Relaxed structures: Ta2NbCN2

In Ta2NbCN2, every Ta atom was replaced by Mo or W. Each began in the structure of Ta2NbCN2, and the atoms and the lattice relaxed within its symmetry.

Ta2NbCN2 (P3m1), relaxed in PBE (VASP):
{"group": "P3m1", "cell": {"a": 2.988, "c": 8.647}, "sites": [["C", "1a", 0, 0, 0.333], ["N", "1a", 0, 0, 0.6709], ["N", "1a", 0, 0, 0.9965], ["Nb", "1b", "1/3", "2/3", 0.4979], ["Ta", "1b", "1/3", "2/3", 0.169], ["Ta", "1b", "1/3", "2/3", 0.8327]]}

Mo2NbCN2 (P3m1), held on the lattice of Ta2NbCN2, relaxed in PBE (VASP):
{"group": "P3m1", "cell": {"a": 2.988, "c": 8.647}, "sites": [["C", "1a", 0, 0, 0.3237], ["Mo", "1b", "1/3", "2/3", 0.1658], ["Mo", "1b", "1/3", "2/3", 0.8356], ["N", "1a", 0, 0, 0.6769], ["N", "1a", 0, 0, 0.9982], ["Nb", "1b", "1/3", "2/3", 0.4998]]}
